Relaxed structures: RuAs2

Biaxial strain was applied to RuAs2 in the (100) plane. Positive strain is tensile. The atoms and the rest of the lattice relaxed, so that the only stress is the imposed one.

RuAs2 (Pnnm), -0.75% biaxial strain in the (100) plane, relaxed in PBEsol (VASP):
{"group": "Pnnm", "cell": {"a": 5.46, "b": 6.124, "c": 2.944}, "sites": [["As", "4g", 0.171, 0.3652, 0], ["Ru", "2a", 0, 0, 0]]}

RuAs2 (Pnnm), -1.5% biaxial strain in the (100) plane, relaxed in PBEsol (VASP):
{"group": "Pnnm", "cell": {"a": 5.489, "b": 6.078, "c": 2.922}, "sites": [["As", "4g", 0.1712, 0.3657, 0], ["Ru", "2a", 0, 0, 0]]}

RuAs2 (Pnnm), -2.25% biaxial strain in the (100) plane, relaxed in PBEsol (VASP):
{"group": "Pnnm", "cell": {"a": 5.519, "b": 6.032, "c": 2.9}, "sites": [["As", "4g", 0.1714, 0.3662, 0], ["Ru", "2a", 0, 0, 0]]}

RuAs2 (Pnnm), -2.25% biaxial strain in the (100) plane, other dimensions held, relaxed in PBEsol (VASP):
{"group": "Pnnm", "cell": {"a": 5.431, "b": 6.032, "c": 2.9}, "sites": [["As", "4g", 0.1703, 0.3656, 0], ["Ru", "2a", 0, 0, 0]]}
